Relaxed structures: VMoMn4

One point defect at a time was put into VMoMn4: V vacancy; Mo vacancy; V-on-Mo antisite. The perfect cell has 24 atoms. Its lattice was held, and the atoms relaxed.

A neutral V vacancy in VMoMn4 (F-43m), 24-atom cell, relaxed in r2SCAN:
{"group": "P-43m", "cell": {"a": 6.576}, "sites": [["Mn", "4e", 0.3754, 0.3754, 0.6246], ["Mn", "12i", 0.1255, 0.1255, 0.6288], ["Mo", "4e", 0.2427, 0.2427, 0.2427], ["V", "3c", 0, 0.5, 0.5]]}

A neutral V vacancy in VMoMn4 (F-43m), 24-atom cell, relaxed in PBEsol:
{"group": "P-43m", "cell": {"a": 6.547}, "sites": [["Mn", "4e", 0.3754, 0.3754, 0.6246], ["Mn", "12i", 0.1255, 0.1255, 0.6286], ["Mo", "4e", 0.244, 0.244, 0.244], ["V", "3c", 0, 0.5, 0.5]]}

A neutral Mo vacancy in VMoMn4 (F-43m), 24-atom cell, relaxed in r2SCAN:
{"group": "P-43m", "cell": {"a": 6.576}, "sites": [["Mn", "4e", 0.3774, 0.3774, 0.3774], ["Mn", "12i", 0.1229, 0.1229, 0.3704], ["Mo", "3c", 0, 0.5, 0.5], ["V", "4e", 0.2414, 0.2414, 0.7586]]}

A neutral Mo vacancy in VMoMn4 (F-43m), 24-atom cell, relaxed in PBEsol:
{"group": "P-43m", "cell": {"a": 6.547}, "sites": [["Mn", "4e", 0.3773, 0.3773, 0.3773], ["Mn", "12i", 0.1232, 0.1232, 0.3707], ["Mo", "3c", 0, 0.5, 0.5], ["V", "4e", 0.2425, 0.2425, 0.7575]]}

A neutral V-on-Mo antisite in VMoMn4 (F-43m), 24-atom cell, relaxed in r2SCAN:
{"group": "P-43m", "cell": {"a": 6.576}, "sites": [["Mn", "4e", 0.3763, 0.3763, 0.3763], ["Mn", "12i", 0.1232, 0.1232, 0.3737], ["Mo", "3c", 0, 0.5, 0.5], ["V", "1a", 0, 0, 0], ["V", "4e", 0.249, 0.249, 0.751]]}

A neutral V-on-Mo antisite in VMoMn4 (F-43m), 24-atom cell, relaxed in PBEsol:
{"group": "P-43m", "cell": {"a": 6.547}, "sites": [["Mn", "4e", 0.3761, 0.3761, 0.3761], ["Mn", "12i", 0.1232, 0.1232, 0.3737], ["Mo", "3c", 0, 0.5, 0.5], ["V", "1a", 0, 0, 0], ["V", "4e", 0.249, 0.249, 0.751]]}
